Relaxed structures: MgZn4O5

One point defect at a time was put into MgZn4O5: O vacancy (site 4 of 5); Zn vacancy (site 2 of 4). The perfect cell has 30 atoms. Its lattice was held, and the atoms relaxed.

A neutral O vacancy (site 4 of 5) in MgZn4O5 (R3m), 30-atom cell, relaxed in PBEsol (VASP):
29
Lattice="-4.842 -2.7955 0 4.842 -2.7955 0 1.614 0.9318 13.131" pbc="T T T"
Zn 0 -5.57 0.032
Zn -1.596 -2.806 0.032
Zn 1.598 -2.805 0.032
O -1.576 -2.817 2.007
O 1.577 -2.817 2.007
O 4.842 -2.752 2.007
Zn -1.614 -0.932 2.601
Zn 1.614 -0.932 2.601
Zn 0 -3.727 2.914
O -1.614 -0.932 4.601
O 1.614 -0.932 4.601
Mg -3.217 -1.87 5.187
Mg 0 -1.851 5.187
Mg 3.216 -1.87 5.187
O 1.602 -4.651 7.159
O 0.001 -1.878 7.159
O 3.239 -1.858 7.159
Zn -1.622 -2.791 7.857
Zn 1.621 -2.792 7.863
Zn 0 -0.009 7.857
O -1.616 -2.795 9.825
O 1.615 -2.795 9.833
O 0 -0.002 9.825
Zn -0.003 -3.729 10.505
Zn -1.612 -0.934 10.512
Zn 1.614 -0.929 10.512
O -0.011 -3.734 12.479
O -1.602 -0.938 12.483
O 1.615 -0.918 12.483
